Relaxed structures: Ga5P2As2Sb

In Ga5P2As2Sb, one As atom in 6 was replaced by Ge or Se. All runs used one cell of 30 atoms, in which the atoms and the lattice relaxed.

Ga5P2As2Sb (C2), relaxed in HSE06:
{"group": "C2", "cell": {"a": 12.679, "b": 5.684, "c": 8.97, "beta": 134.85}, "sites": [["As", "4c", 0.098, 0.6508, 0.293], ["Ga", "2a", 0, 0.3853, 0], ["Ga", "4c", 0.1117, 0.8845, 0.822], ["Ga", "4c", 0.2108, 0.4234, 0.6106], ["P", "4c", 0.196, 0.1488, 0.0943], ["Sb", "2b", 0, 0.1497, 0.5]]}

Ge substituting for As in Ga5P2As2Sb (C2), 1 in 6, relaxed in r2SCAN:
30
Lattice="-6.3589 -0.0017 -6.3185 6.373 -0.0002 -6.3325 0.006 -8.487 -6.3268" pbc="T T T"
P -0.568 -7.642 -17.109
Ga -1.097 -6.346 -15.172
P 0.621 -4.817 -14.533
Ga 2.489 -6.092 -13.836
Ge -1.861 -7.643 -13.265
Ga 0.007 -3.488 -12.642
As 1.873 -1.986 -12.052
As 1.885 -7.651 -12.035
Ga -2.458 -6.1 -11.488
P -0.602 -4.818 -10.755
Ga 1.143 -6.308 -10.118
Ga 1.145 -0.663 -10.116
Sb -3.186 -7.631 -9.492
Sb 3.212 -4.828 -9.492
Sb -3.176 -1.977 -9.476
Ga -1.117 -3.468 -8.856
P 0.595 -7.658 -8.227
P 0.624 -1.992 -8.201
Ga 2.491 -3.272 -7.525
Ga -3.871 -0.391 -7.499
As -1.859 -4.808 -6.938
As 4.504 -1.98 -6.942
Ga 0.015 -6.307 -6.343
Ga -0.026 -0.623 -6.336
As 1.873 -4.803 -5.704
Ga -2.475 -3.255 -5.131
Ga 3.906 -0.424 -5.129
P -0.597 -1.992 -4.44
Ga 1.132 -3.474 -3.781
Ga -1.15 -0.652 -2.546

Ge substituting for As in Ga5P2As2Sb (C2), 1 in 6, relaxed in PBEsol:
30
Lattice="-6.3441 -0.0015 -6.3014 6.3604 0 -6.3176 0.0071 -8.463 -6.3104" pbc="T T T"
P -0.559 -7.618 -17.066
Ga -1.087 -6.332 -15.135
P 0.619 -4.802 -14.497
Ga 2.485 -6.071 -13.8
Ge -1.853 -7.621 -13.23
Ga 0.008 -3.483 -12.609
As 1.882 -7.631 -12.006
As 1.869 -1.98 -12.026
Ga -2.449 -6.079 -11.458
P -0.598 -4.803 -10.725
Ga 1.141 -6.291 -10.092
Ga 1.142 -0.664 -10.091
Sb -3.18 -7.608 -9.468
Sb 3.21 -4.817 -9.469
Sb -3.168 -1.97 -9.45
Ga -1.111 -3.458 -8.833
P 0.592 -7.637 -8.209
P 0.623 -1.985 -8.18
Ga 2.487 -3.261 -7.508
Ga -3.865 -0.385 -7.48
As -1.853 -4.795 -6.917
As 4.497 -1.974 -6.923
Ga 0.018 -6.293 -6.33
Ga -0.023 -0.627 -6.319
As 1.869 -4.789 -5.69
Ga -2.469 -3.241 -5.117
Ga 3.902 -0.418 -5.115
P -0.593 -1.985 -4.429
Ga 1.128 -3.466 -3.769
Ga -1.149 -0.652 -2.541

Ge substituting for As in Ga5P2As2Sb (C2), 1 in 6, relaxed in HSE06:
30
Lattice="-6.3697 -0.0002 -6.315 6.3888 0.0012 -6.3339 0.0086 -8.5365 -6.3238" pbc="T T T"
P -0.563 -7.683 -17.101
Ga -1.095 -6.373 -15.161
P 0.629 -4.84 -14.534
Ga 2.499 -6.124 -13.837
Ge -1.86 -7.693 -13.257
Ga 0.013 -3.508 -12.639
As 1.879 -1.998 -12.051
As 1.894 -7.696 -12.036
Ga -2.461 -6.126 -11.484
P -0.598 -4.844 -10.751
Ga 1.15 -6.344 -10.116
Ga 1.151 -0.662 -10.115
Sb -3.186 -7.678 -9.49
Sb 3.222 -4.857 -9.494
Sb -3.178 -1.986 -9.474
Ga -1.117 -3.484 -8.855
P 0.598 -7.701 -8.223
P 0.631 -2.003 -8.202
Ga 2.5 -3.291 -7.53
Ga -3.88 -0.396 -7.493
As -1.861 -4.835 -6.934
As 4.517 -1.992 -6.942
Ga 0.016 -6.342 -6.339
Ga -0.023 -0.633 -6.336
As 1.878 -4.829 -5.703
Ga -2.479 -3.271 -5.125
Ga 3.917 -0.425 -5.128
P -0.593 -2.004 -4.438
Ga 1.139 -3.491 -3.779
Ga -1.15 -0.655 -2.546

Se substituting for As in Ga5P2As2Sb (C2), 1 in 6, relaxed in r2SCAN:
30
Lattice="-6.4231 0.0013 -6.335 6.4029 -0.001 -6.3143 -0.0086 -8.5239 -6.3245" pbc="T T T"
P -0.629 -7.693 -17.086
Ga -1.143 -6.269 -15.254
P 0.592 -4.834 -14.523
Ga 2.482 -6.108 -13.85
Se -1.894 -7.678 -13.267
Ga -0.027 -3.48 -12.65
As 1.872 -7.663 -12.034
As 1.86 -2.004 -12.014
Ga -2.552 -6.051 -11.388
P -0.614 -4.843 -10.774
Ga 1.118 -6.341 -10.109
Ga 1.121 -0.649 -10.107
Sb -3.221 -7.698 -9.49
Sb 3.174 -4.833 -9.478
Sb -3.206 -2.004 -9.504
Ga -1.151 -3.506 -8.86
P 0.581 -7.674 -8.203
P 0.595 -2.012 -8.22
Ga 2.493 -3.256 -7.511
Ga -4.01 -0.488 -7.547
As -1.889 -4.838 -6.941
As 4.527 -1.983 -6.932
Ga -0.017 -6.328 -6.315
Ga 0.083 -0.702 -6.307
As 1.856 -4.82 -5.716
Ga -2.498 -3.279 -5.14
Ga 3.911 -0.423 -5.128
P -0.618 -2.003 -4.442
Ga 1.133 -3.485 -3.781
Ga -1.138 -0.651 -2.541

Se substituting for As in Ga5P2As2Sb (C2), 1 in 6, relaxed in PBEsol:
30
Lattice="-6.406 0.0022 -6.3283 6.3853 -0.0016 -6.3071 -0.0079 -8.4993 -6.3173" pbc="T T T"
P -0.627 -7.669 -17.065
Ga -1.142 -6.254 -15.233
P 0.588 -4.818 -14.508
Ga 2.473 -6.087 -13.838
Se -1.89 -7.653 -13.249
Ga -0.026 -3.472 -12.637
As 1.867 -7.637 -12.025
As 1.857 -1.997 -12.003
Ga -2.542 -6.037 -11.376
P -0.61 -4.828 -10.763
Ga 1.112 -6.325 -10.099
Ga 1.115 -0.65 -10.097
Sb -3.209 -7.68 -9.477
Sb 3.162 -4.818 -9.466
Sb -3.197 -2 -9.494
Ga -1.147 -3.501 -8.851
P 0.58 -7.648 -8.194
P 0.588 -2.004 -8.213
Ga 2.483 -3.239 -7.502
Ga -3.994 -0.481 -7.541
As -1.885 -4.825 -6.93
As 4.515 -1.977 -6.921
Ga -0.016 -6.314 -6.306
Ga 0.076 -0.698 -6.303
As 1.852 -4.806 -5.714
Ga -2.488 -3.267 -5.133
Ga 3.9 -0.42 -5.122
P -0.614 -1.995 -4.436
Ga 1.128 -3.479 -3.778
Ga -1.128 -0.653 -2.537

Se substituting for As in Ga5P2As2Sb (C2), 1 in 6, relaxed in HSE06:
30
Lattice="-6.3736 -0.0057 -6.329 6.4111 0.0057 -6.3666 0.0112 -8.5646 -6.3478" pbc="T T T"
P -0.557 -7.718 -17.149
Ga -1.07 -6.303 -15.305
P 0.653 -4.847 -14.58
Ga 2.53 -6.143 -13.911
Se -1.832 -7.707 -13.311
Ga 0.024 -3.507 -12.692
As 1.904 -7.694 -12.086
As 1.899 -2.009 -12.065
Ga -2.501 -6.092 -11.419
P -0.575 -4.865 -10.806
Ga 1.156 -6.377 -10.149
Ga 1.164 -0.654 -10.148
Sb -3.178 -7.726 -9.51
Sb 3.203 -4.847 -9.529
Sb -3.157 -2.007 -9.528
Ga -1.112 -3.528 -8.888
P 0.63 -2.015 -8.254
P 0.613 -7.707 -8.239
Ga -3.956 -0.507 -7.553
Ga 2.52 -3.277 -7.55
As -1.855 -4.859 -6.96
As 4.543 -1.98 -6.98
Ga 0.01 -6.367 -6.341
Ga 0.109 -0.716 -6.332
As 1.867 -4.832 -5.744
Ga 3.919 -0.425 -5.163
Ga -2.472 -3.307 -5.147
P -0.6 -2.006 -4.457
Ga 1.144 -3.502 -3.797
Ga -1.121 -0.658 -2.547
